Relaxed structures: PdTe2

In PdTe2, a fraction x of the Te atoms was replaced by Se. Every composition used one cell of 12 atoms with 8 of these sites, and the atoms and the lattice relaxed.

PdTe2 (P-3m1), relaxed in mBEEF (VASP):
{"group": "P-3m1", "cell": {"a": 4.042, "c": 5.023}, "sites": [["Pd", "1a", 0, 0, 0], ["Te", "2d", "1/3", "2/3", 0.7342]]}

Pd4Te7Se (P3m1), relaxed in PBEsol (our DFT code):
{"group": "P3m1", "cell": {"a": 8.016, "c": 5.028}, "sites": [["Pd", "1b", "1/3", "2/3", 0.9957], ["Pd", "3d", 0.3273, 0.1636, 0.0051], ["Se", "1a", 0, 0, 0.2486], ["Te", "1c", "2/3", "1/3", 0.7487], ["Te", "3d", 0.0017, 0.5008, 0.2708], ["Te", "3d", 0.1656, 0.3311, 0.7264]]}

Pd4Te7Se (P3m1), relaxed in mBEEF (VASP):
{"group": "P3m1", "cell": {"a": 8.023, "c": 5.026}, "sites": [["Pd", "1c", "2/3", "1/3", 0.0012], ["Pd", "3d", 0.1691, 0.3382, 0.9971], ["Se", "1b", "1/3", "2/3", 0.7602], ["Te", "1a", 0, 0, 0.247], ["Te", "3d", 0.3355, 0.1677, 0.73], ["Te", "3d", 0.5007, 0.0014, 0.27]]}

Pd4Te7Se (P3m1), relaxed in HSE06 (our DFT code):
{"group": "P3m1", "cell": {"a": 8.05, "c": 5.106}, "sites": [["Pd", "1b", "1/3", "2/3", 0.9966], ["Pd", "3d", 0.3275, 0.1637, 0.0044], ["Se", "1a", 0, 0, 0.2396], ["Te", "1c", "2/3", "1/3", 0.7574], ["Te", "3d", 0.0024, 0.5012, 0.2663], ["Te", "3d", 0.1664, 0.3328, 0.7315]]}

Pd4Te3Se5 (P3m1), relaxed in PBEsol (our DFT code):
{"group": "P3m1", "cell": {"a": 7.73, "c": 4.845}, "sites": [["Pd", "1c", "2/3", "1/3", 0.987], ["Pd", "3d", 0.1698, 0.3397, 0.9934], ["Se", "1a", 0, 0, 0.7553], ["Se", "1b", "1/3", "2/3", 0.2496], ["Se", "3d", 0.5002, 0.0005, 0.7275], ["Te", "3d", 0.3349, 0.1674, 0.2819]]}

Pd4Te3Se5 (P3m1), relaxed in LDA (VASP):
{"group": "P3m1", "cell": {"a": 7.683, "c": 4.809}, "sites": [["Pd", "1a", 0, 0, 0.0134], ["Pd", "3d", 0.0063, 0.5032, 0.0066], ["Se", "1b", "1/3", "2/3", 0.7478], ["Se", "1c", "2/3", "1/3", 0.2469], ["Se", "3d", 0.1668, 0.3336, 0.2731], ["Te", "3d", 0.332, 0.166, 0.7176]]}

Pd4Te3Se5 (P3m1), relaxed in r2SCAN+SOC (our DFT code):
{"group": "P3m1", "cell": {"a": 7.768, "c": 5.057}, "sites": [["Pd", "1b", "1/3", "2/3", 0.0106], ["Pd", "3d", 0.3393, 0.1696, 0.0061], ["Se", "1a", 0, 0, 0.2361], ["Se", "1c", "2/3", "1/3", 0.7612], ["Se", "3d", 0.002, 0.501, 0.2662], ["Te", "3d", 0.1676, 0.3353, 0.7251]]}

Pd4Te3Se5 (P3m1), relaxed in mBEEF (VASP):
{"group": "P3m1", "cell": {"a": 7.737, "c": 4.974}, "sites": [["Pd", "1a", 0, 0, 0.0076], ["Pd", "3d", 0.5024, 0.0049, 0.0055], ["Se", "1b", "1/3", "2/3", 0.2322], ["Se", "1c", "2/3", "1/3", 0.7691], ["Se", "3d", 0.3283, 0.1642, 0.2656], ["Te", "3d", 0.1652, 0.3303, 0.7259]]}

Pd4Te3Se5 (P3m1), relaxed in HSE06 (our DFT code):
{"group": "P3m1", "cell": {"a": 7.749, "c": 4.961}, "sites": [["Pd", "1a", 0, 0, 0.0114], ["Pd", "3d", 0.0059, 0.503, 0.0062], ["Se", "1b", "1/3", "2/3", 0.7611], ["Se", "1c", "2/3", "1/3", 0.2337], ["Se", "3d", 0.1655, 0.331, 0.2665], ["Te", "3d", 0.3308, 0.1654, 0.7252]]}

Pd4TeSe7 (P3m1), relaxed in r2SCAN (our DFT code):
{"group": "P3m1", "cell": {"a": 7.606, "c": 5.028}, "sites": [["Pd", "1c", "2/3", "1/3", 0.9983], ["Pd", "3d", 0.1695, 0.339, 0.0037], ["Se", "1b", "1/3", "2/3", 0.2804], ["Se", "3d", 0.0032, 0.5016, 0.7485], ["Se", "3d", 0.3317, 0.1659, 0.2506], ["Te", "1a", 0, 0, 0.7127]]}

Pd4TeSe7 (P3m1), relaxed in HSE06 (our DFT code):
{"group": "P3m1", "cell": {"a": 7.581, "c": 4.974}, "sites": [["Pd", "1c", "2/3", "1/3", 0.0024], ["Pd", "3d", 0.1695, 0.3391, 0.9959], ["Se", "1b", "1/3", "2/3", 0.7196], ["Se", "3d", 0.0038, 0.5019, 0.2501], ["Se", "3d", 0.3319, 0.1659, 0.7517], ["Te", "1a", 0, 0, 0.2849]]}

PdSe2 (P-3m1), relaxed in HSE06 (our DFT code):
{"group": "P-3m1", "cell": {"a": 3.748, "c": 4.959}, "sites": [["Pd", "1a", 0, 0, 0], ["Se", "2d", "1/3", "2/3", 0.2565]]}
